Relaxed structures: MgPb3Sn2Se6

The amount of Sb in MgPb3Sn2Se6 was varied, by putting it in place of one Pb atom (site 2 of 3) in cells of 36 and 24 atoms. In each cell the atoms and the lattice relaxed.

MgPb3Sn2Se6 (P3m1), relaxed in LDA (CP2K):
{"group": "P3m1", "cell": {"a": 4.159, "c": 20.437}, "sites": [["Mg", "1a", 0, 0, 0.0017], ["Pb", "1b", "1/3", "2/3", 0.1611], ["Pb", "1b", "1/3", "2/3", 0.6683], ["Pb", "1c", "2/3", "1/3", 0.8414], ["Se", "1a", 0, 0, 0.2477], ["Se", "1a", 0, 0, 0.7545], ["Se", "1b", "1/3", "2/3", 0.4142], ["Se", "1b", "1/3", "2/3", 0.9306], ["Se", "1c", "2/3", "1/3", 0.0715], ["Se", "1c", "2/3", "1/3", 0.5802], ["Sn", "1a", 0, 0, 0.4978], ["Sn", "1c", "2/3", "1/3", 0.3309]]}

Sb substituting for Pb (site 2 of 3) in MgPb3Sn2Se6 (P3m1), 11.1% Sb, relaxed in r2SCAN (VASP):
{"group": "P31m", "cell": {"a": 7.311, "c": 21.121}, "sites": [["Mg", "3c", 0, 0.3322, 0.0011], ["Pb", "1a", 0, 0, 0.8428], ["Pb", "2b", "1/3", "2/3", 0.3304], ["Pb", "2b", "1/3", "2/3", 0.8417], ["Pb", "3c", 0, 0.6645, 0.1589], ["Sb", "1a", 0, 0, 0.3383], ["Se", "1a", 0, 0, 0.0674], ["Se", "1a", 0, 0, 0.5789], ["Se", "2b", "1/3", "2/3", 0.0653], ["Se", "2b", "1/3", "2/3", 0.5853], ["Se", "3c", 0, 0.3266, 0.2452], ["Se", "3c", 0, 0.3365, 0.7506], ["Se", "3c", 0, 0.6694, 0.9295], ["Se", "3c", 0, 0.685, 0.4148], ["Sn", "3c", 0, 0.3335, 0.5043], ["Sn", "3c", 0, 0.6631, 0.6713]]}

Sb substituting for Pb (site 2 of 3) in MgPb3Sn2Se6 (P3m1), 11.1% Sb, relaxed in PBEsol (VASP):
{"group": "P31m", "cell": {"a": 7.244, "c": 20.789}, "sites": [["Mg", "3c", 0, 0.3328, 0.999], ["Pb", "1a", 0, 0, 0.8405], ["Pb", "2b", "1/3", "2/3", 0.3321], ["Pb", "2b", "1/3", "2/3", 0.8401], ["Pb", "3c", 0, 0.6631, 0.1582], ["Sb", "1a", 0, 0, 0.3339], ["Se", "1a", 0, 0, 0.0694], ["Se", "1a", 0, 0, 0.582], ["Se", "2b", "1/3", "2/3", 0.0669], ["Se", "2b", "1/3", "2/3", 0.5853], ["Se", "3c", 0, 0.3217, 0.2473], ["Se", "3c", 0, 0.334, 0.751], ["Se", "3c", 0, 0.6682, 0.9302], ["Se", "3c", 0, 0.6811, 0.4168], ["Sn", "3c", 0, 0.3355, 0.503], ["Sn", "3c", 0, 0.6655, 0.6696]]}

Sb substituting for Pb (site 2 of 3) in MgPb3Sn2Se6 (P3m1), 16.7% Sb, relaxed in r2SCAN (VASP):
24
Lattice="4.239 0 0 -2.1195 3.6711 0 0 0 41.8192" pbc="T T T"
Mg 0 0 0.013
Se 2.119 1.224 1.583
Pb 0 2.447 3.366
Se 0 0 5.348
Sn 2.119 1.224 6.941
Se 0 2.447 8.876
Sn 0 0 10.433
Se 2.119 1.224 12.409
Sb 0 2.447 13.96
Se 0 0 15.594
Pb 2.119 1.224 17.542
Se 0 2.447 19.364
Mg 0 0 20.867
Se 2.119 1.224 22.252
Pb 0 2.447 24.188
Se 0 0 26.019
Sn 2.119 1.224 27.767
Se 0 2.447 29.515
Sn 0 0 31.257
Se 2.119 1.224 33.015
Pb 0 2.447 34.841
Se 0 0 36.74
Pb 2.119 1.224 38.518
Se 0 2.447 40.514

Sb substituting for Pb (site 2 of 3) in MgPb3Sn2Se6 (P3m1), 16.7% Sb, relaxed in PBEsol (VASP):
24
Lattice="4.2 0 0 -2.1 3.6373 0 0 0 41.2351" pbc="T T T"
Mg 0 0 0.038
Se 2.1 1.212 1.55
Pb 0 2.425 3.336
Se 0 0 5.26
Sn 2.1 1.212 6.854
Se 0 2.425 8.718
Sn 0 0 10.289
Se 2.1 1.212 12.181
Sb 0 2.425 13.756
Se 0 0 15.355
Pb 2.1 1.212 17.306
Se 0 2.425 19.077
Mg 0 0 20.603
Se 2.1 1.212 21.945
Pb 0 2.425 23.878
Se 0 0 25.664
Sn 2.1 1.212 27.403
Se 0 2.425 29.105
Sn 0 0 30.841
Se 2.1 1.212 32.546
Pb 0 2.425 34.375
Se 0 0 36.21
Pb 2.1 1.212 37.994
Se 0 2.425 39.921
